Relaxed structures: CaZnGa3

Films of CaZnGa3 with (100) faces were cut to different thicknesses. Each has the bulk's composition, and bare surfaces. The in-plane lattice was held at the bulk's, and all atoms relaxed.

CaZnGa3 (I-4m2), relaxed in r2SCAN+D4:
{"group": "I-4m2", "cell": {"a": 4.159, "c": 10.863}, "sites": [["Ca", "2a", 0, 0, 0], ["Ga", "2d", 0, 0.5, 0.75], ["Ga", "4e", 0, 0, 0.3874], ["Zn", "2c", 0, 0.5, 0.25]]}

The (100) surface of CaZnGa3 (I-4m2), 4.2 Å film, relaxed in r2SCAN:
10
Lattice="4.1805 0 0 0 10.9036 0 0 0 15.0754" pbc="T T F"
Ga 2.09 1.243 6.217
Zn 0 2.712 6.476
Ga 2.09 9.584 6.472
Ga 0 8.158 6.684
Ca 2.09 5.561 6.805
Ca 0 0.11 8.27
Ga 2.09 2.706 8.392
Ga 0 4.132 8.603
Zn 2.09 8.164 8.6
Ga 0 6.695 8.859

The (100) surface of CaZnGa3 (I-4m2), 4.2 Å film, relaxed in PBEsol:
10
Lattice="4.1497 0 0 0 10.8741 0 0 0 15.0754" pbc="T T F"
Ga 2.075 1.265 6.23
Ga 2.075 9.566 6.413
Zn 0 2.734 6.524
Ga 0 8.109 6.635
Ca 2.075 5.512 6.829
Ca 0 0.074 8.247
Ga 2.075 2.672 8.44
Zn 2.075 8.171 8.551
Ga 0 4.129 8.662
Ga 0 6.702 8.845

The (100) surface of CaZnGa3 (I-4m2), 4.2 Å film, relaxed in r2SCAN+D4:
10
Lattice="4.1586 0 0 0 10.8633 0 0 0 15.0754" pbc="T T F"
Ga 2.079 1.243 6.214
Zn 0 2.714 6.482
Ga 2.079 9.549 6.457
Ga 0 8.119 6.675
Ca 2.079 5.534 6.789
Ca 0 0.102 8.286
Ga 2.079 2.688 8.4
Ga 0 4.117 8.618
Zn 2.079 8.145 8.593
Ga 0 6.675 8.861

The (100) surface of CaZnGa3 (I-4m2), 6.2 Å film, relaxed in r2SCAN:
15
Lattice="4.1805 0 0 0 10.9036 0 0 0 17.1507" pbc="T T F"
Ga 0 8.089 6.231
Ga 2.09 1.225 6.324
Ga 2.09 9.575 6.375
Zn 0 2.624 6.598
Ca 2.09 5.65 6.558
Ga 2.09 2.692 8.575
Ga 0 4.29 8.575
Ga 0 6.857 8.575
Zn 2.09 8.306 8.575
Ca 0 10.759 8.575
Zn 0 2.624 10.553
Ca 2.09 5.65 10.593
Ga 2.09 1.225 10.827
Ga 2.09 9.575 10.775
Ga 0 8.089 10.92

The (100) surface of CaZnGa3 (I-4m2), 6.2 Å film, relaxed in PBEsol:
15
Lattice="4.1497 0 0 0 10.8741 0 0 0 17.1507" pbc="T T F"
Ga 0 8.05 6.235
Ga 2.075 1.223 6.313
Ga 2.075 9.55 6.375
Zn 0 2.631 6.604
Ca 2.075 5.621 6.581
Ga 2.075 2.666 8.575
Ga 0 4.287 8.575
Ga 0 6.848 8.575
Zn 2.075 8.3 8.575
Ca 0 10.74 8.575
Zn 0 2.631 10.546
Ca 2.075 5.621 10.57
Ga 2.075 1.223 10.838
Ga 2.075 9.55 10.776
Ga 0 8.05 10.916

The (100) surface of CaZnGa3 (I-4m2), 6.2 Å film, relaxed in r2SCAN+D4:
15
Lattice="4.1586 0 0 0 10.8633 0 0 0 17.1507" pbc="T T F"
Ga 0 8.054 6.24
Ga 2.079 1.221 6.314
Ga 2.079 9.542 6.376
Zn 0 2.628 6.594
Ca 2.079 5.618 6.552
Ga 2.079 2.67 8.575
Ga 0 4.272 8.575
Ga 0 6.828 8.575
Zn 2.079 8.281 8.575
Ca 0 10.728 8.575
Zn 0 2.628 10.557
Ca 2.079 5.618 10.599
Ga 2.079 1.221 10.836
Ga 2.079 9.542 10.775
Ga 0 8.054 10.911

The (100) surface of CaZnGa3 (I-4m2), 8.3 Å film, relaxed in r2SCAN:
20
Lattice="4.1805 0 0 0 10.9036 0 0 0 19.2261" pbc="T T F"
Ga 2.09 1.167 6.205
Ga 0 8.184 6.408
Ga 2.09 9.568 6.42
Zn 0 2.544 6.482
Ca 2.09 5.724 6.566
Ga 2.09 2.673 8.384
Ga 0 4.245 8.413
Ga 0 6.765 8.568
Ca 0 10.845 8.584
Zn 2.09 8.255 8.67
Zn 0 2.803 10.557
Ca 2.09 5.393 10.642
Ga 2.09 1.313 10.658
Ga 0 8.125 10.842
Ga 2.09 9.697 10.813
Ca 0 0.272 12.66
Zn 2.09 7.996 12.744
Ga 2.09 2.732 12.818
Ga 0 4.116 12.806
Ga 0 6.619 13.021

The (100) surface of CaZnGa3 (I-4m2), 8.3 Å film, relaxed in PBEsol:
20
Lattice="4.1497 0 0 0 10.8741 0 0 0 19.2261" pbc="T T F"
Ga 2.075 1.183 6.187
Ga 0 8.133 6.402
Ga 2.075 9.558 6.406
Zn 0 2.57 6.499
Ca 2.075 5.66 6.596
Ga 2.075 2.652 8.4
Ga 0 4.235 8.451
Ga 0 6.748 8.574
Zn 2.075 8.249 8.641
Ca 0 10.821 8.586
Zn 0 2.811 10.585
Ca 2.075 5.383 10.64
Ga 2.075 1.311 10.652
Ga 0 8.089 10.826
Ga 2.075 9.672 10.775
Ca 0 0.223 12.63
Zn 2.075 8.007 12.727
Ga 2.075 2.696 12.824
Ga 0 4.121 12.82
Ga 0 6.62 13.039

The (100) surface of CaZnGa3 (I-4m2), 8.3 Å film, relaxed in r2SCAN+D4:
20
Lattice="4.1586 0 0 0 10.8633 0 0 0 19.2261" pbc="T T F"
Ga 2.079 1.179 6.209
Ga 0 8.144 6.421
Ga 2.079 9.546 6.413
Zn 0 2.561 6.495
Ca 2.079 5.663 6.565
Ga 2.079 2.659 8.405
Ga 0 4.227 8.44
Ga 0 6.73 8.569
Zn 2.079 8.226 8.648
Ca 0 10.813 8.581
Zn 0 2.795 10.578
Ca 2.079 5.382 10.645
Ga 2.079 1.298 10.657
Ga 0 8.091 10.821
Ga 2.079 9.658 10.786
Ca 0 0.231 12.661
Zn 2.079 7.992 12.731
Ga 2.079 2.712 12.806
Ga 0 4.115 12.813
Ga 0 6.611 13.017
